Relaxed structures: Pd2Si

In Pd2Si, every Pd atom was replaced by Co, Ni or Pt. Each began in the structure of Pd2Si, and the atoms and the lattice relaxed within its symmetry.

Pd2Si (P63/mmc), unstable to distortion according to a learned potential, relaxed in PBEsol (SIESTA):
{"group": "P6_3/mmc", "cell": {"a": 4.178, "c": 5.501}, "sites": [["Pd", "2a", 0, 0, 0], ["Pd", "2c", "1/3", "2/3", 0.25], ["Si", "2d", "1/3", "2/3", 0.75]]}

Co2Si (P63/mmc), unstable to distortion according to a learned potential, relaxed in PBE (VASP):
{"group": "P6_3/mmc", "cell": {"a": 3.887, "c": 4.89}, "sites": [["Co", "2a", 0, 0, 0], ["Co", "2c", "1/3", "2/3", 0.25], ["Si", "2d", "1/3", "2/3", 0.75]]}

Pt2Si (P63/mmc), unstable to distortion according to a learned potential, relaxed in PBEsol (SIESTA) (doubtful: it relaxed to a cell whose proportions differ from the given one's by over 8%):
{"group": "P6_3/mmc", "cell": {"a": 4.131, "c": 5.898}, "sites": [["Pt", "2a", 0, 0, 0], ["Pt", "2c", "1/3", "2/3", 0.25], ["Si", "2d", "1/3", "2/3", 0.75]]}

Co2Si (P63/mmc), held on the lattice of Pd2Si, spin-polarized, relaxed in PBE (VASP):
{"group": "P6_3/mmc", "cell": {"a": 4.191, "c": 5.691}, "sites": [["Co", "2a", 0, 0, 0], ["Co", "2c", "1/3", "2/3", 0.25], ["Si", "2d", "1/3", "2/3", 0.75]]}

Co2Si (P63/mmc), held on the lattice of Pd2Si, spin-polarized, relaxed in PBEsol (SIESTA):
{"group": "P6_3/mmc", "cell": {"a": 4.178, "c": 5.501}, "sites": [["Co", "2a", 0, 0, 0], ["Co", "2c", "1/3", "2/3", 0.25], ["Si", "2d", "1/3", "2/3", 0.75]]}
